Computed properties of Na2Bi2Te3Se (Imm2)

This crystal was derived from Na2Bi2S3Se (Imm2; itself made from NaBiS2 by substitution) by replacing S by Te.

Method
Structure relaxed by PBE in the program VASP. Also run on that structure: the hybrid HSE06@PBE (GPAW). Relaxed separately: the machine-learned potential MACE-MPA-0.

Computing times, on virtual CPUs of a shared server
Method | k-points | One run
PBE (VASP) | 6×6×6 | not given
SCAN (VASP) | 6×6×6 | not given
HSE06@PBE (GPAW) | 3×3×3 | 5 min on 4 CPUs
MACE-MPA-0 | n/a | under 1 s on 1 CPU
One run is the wall time to compute the 8-atom cell from scratch, at fixed geometry with those k-points, plus any analysis of its bands, orbitals and charges, which differs between methods.

A machine-learned potential finds that this structure, once disturbed, distorts and gains at least 18 meV per atom. Spin-orbit coupling is left out of the properties listed below, though the crystal holds Bi and Te. In PBE, the conduction edge lies off the points of symmetry and was only roughly located, which at times puts the electron mass 10% or more off.

Structure
The crystal is orthorhombic (Imm2). Its primitive cell in extended XYZ format, in Å:
8
Lattice="6.5224 -3.1451 -3.1106 6.5224 3.1451 3.1106 -6.5224 -3.1451 3.1106" pbc="T T T"
Na 0.042 0 0
Na 3.532 0 3.111
Te 6.271 -3.145 0
Te 9.633 0 0
Te 3.368 0 0
Se 0.151 -3.145 0
Bi 3.093 -3.145 0
Bi 6.521 0 0

Properties
Method | Band gap (eV) | Formation energy (eV/atom) | Volume per atom (Å³) | Harmonic-mean electron mass (m_e)
PBE | 0.44 | −0.533 | 31.90 | 0.096
HSE06@PBE | 0.85 | n/a | n/a | n/a
MACE-MPA-0 | n/a | −0.555 | 31.70 | n/a

In PBE the gap is nearly direct; the valence edge is mainly Te p; the conduction edge is mainly Bi p. Local-orbital LDA in the program SIESTA disagrees on the volume per atom, giving 29.30 Å³.

Stability
At 0 K, MACE-MPA-0 finds it unstable, with imaginary vibration at the zone centre (down to 88i cm⁻¹).